Relaxed structures: Ir2Zn2Ga

One point defect at a time was put into Ir2Zn2Ga: Zn vacancy; Ir-on-Ga antisite. The perfect cell has 30 atoms. Its lattice was held, and the atoms relaxed.

A neutral Zn vacancy in Ir2Zn2Ga (P4/mbm), 30-atom cell, relaxed in r2SCAN:
{"group": "Amm2", "cell": {"a": 11.6, "b": 8.892, "c": 8.892}, "sites": [["Ga", "4e", 0.5, 0.2468, 0.246], ["Ga", "8f", 0.159, 0.2409, 0.757], ["Ir", "2b", 0.5, 0, 0.3593], ["Ir", "2b", 0.5, 0, 0.6483], ["Ir", "4c", 0.1646, 0, 0.3462], ["Ir", "4c", 0.169, 0, 0.6336], ["Ir", "4e", 0.5, 0.1444, 0.9945], ["Ir", "8f", 0.1683, 0.1442, 0.0097], ["Zn", "2a", 0, 0, 0.1438], ["Zn", "4c", 0.3282, 0, 0.8426], ["Zn", "4c", 0.3348, 0, 0.1571], ["Zn", "4d", 0, 0.1576, 0.5004], ["Zn", "8f", 0.3319, 0.1567, 0.4991]]}

A neutral Zn vacancy in Ir2Zn2Ga (P4/mbm), 30-atom cell, relaxed in PBEsol:
{"group": "Amm2", "cell": {"a": 11.47, "b": 8.884, "c": 8.884}, "sites": [["Ga", "4e", 0.5, 0.2458, 0.2447], ["Ga", "8f", 0.1583, 0.2409, 0.7574], ["Ir", "2b", 0.5, 0, 0.3602], ["Ir", "2b", 0.5, 0, 0.6493], ["Ir", "4c", 0.1649, 0, 0.3465], ["Ir", "4c", 0.168, 0, 0.6342], ["Ir", "4e", 0.5, 0.1444, 0.9927], ["Ir", "8f", 0.1681, 0.144, 0.0101], ["Zn", "2a", 0, 0, 0.1451], ["Zn", "4c", 0.3277, 0, 0.8427], ["Zn", "4c", 0.3355, 0, 0.1565], ["Zn", "4d", 0, 0.1574, 0.4995], ["Zn", "8f", 0.3319, 0.1562, 0.4992]]}

A neutral Ir-on-Ga antisite in Ir2Zn2Ga (P4/mbm), 30-atom cell, relaxed in r2SCAN:
30
Lattice="6.2877 0 0 0 6.2877 0 0 0 11.6002" pbc="T T T"
Ir 2.281 0.936 0.023
Ir 5.343 2.299 0.023
Ir 0.911 3.999 0.023
Ir 3.98 5.368 0.024
Ga 3.128 3.153 0.07
Zn 4.151 0.974 1.932
Zn 0.951 2.126 1.93
Zn 5.305 4.173 1.931
Zn 2.104 5.329 1.929
Ga 6.271 0.006 3.864
Ir 2.218 0.911 3.885
Ir 5.368 2.241 3.886
Ga 3.129 3.149 3.892
Ir 0.891 4.06 3.884
Ir 4.037 5.389 3.885
Zn 4.159 0.955 5.834
Zn 0.935 2.12 5.834
Zn 5.324 4.182 5.833
Zn 2.097 5.344 5.834
Ir 2.22 0.916 7.732
Ir 5.363 2.242 7.731
Ga 3.128 3.149 7.741
Ir 0.895 4.059 7.732
Ir 4.037 5.383 7.731
Ga 6.272 0.007 8.271
Zn 4.095 1.007 9.685
Zn 0.986 2.184 9.686
Zn 5.27 4.116 9.687
Zn 2.163 5.292 9.688
Ir 6.275 0.007 10.944

A neutral Ir-on-Ga antisite in Ir2Zn2Ga (P4/mbm), 30-atom cell, relaxed in PBEsol:
30
Lattice="6.2823 0 0 0 6.2823 0 0 0 11.4705" pbc="T T T"
Ir 2.275 0.935 0.021
Ir 5.338 2.293 0.023
Ir 0.909 4 0.023
Ir 3.982 5.363 0.024
Ga 3.125 3.151 0.091
Zn 4.148 0.966 1.909
Zn 0.943 2.123 1.907
Zn 5.308 4.17 1.909
Zn 2.102 5.331 1.907
Ga 6.266 0.005 3.824
Ir 2.216 0.911 3.84
Ir 5.363 2.239 3.84
Ga 3.126 3.146 3.842
Ir 0.89 4.055 3.839
Ir 4.032 5.384 3.84
Zn 4.149 0.954 5.765
Zn 0.933 2.124 5.766
Zn 5.319 4.172 5.764
Zn 2.102 5.34 5.765
Ir 2.217 0.914 7.646
Ir 5.359 2.239 7.645
Ga 3.126 3.147 7.65
Ir 0.893 4.057 7.646
Ir 4.036 5.38 7.646
Ga 6.267 0.007 8.178
Zn 4.084 1.012 9.579
Zn 0.99 2.191 9.579
Zn 5.261 4.105 9.58
Zn 2.17 5.282 9.581
Ir 6.27 0.007 10.827
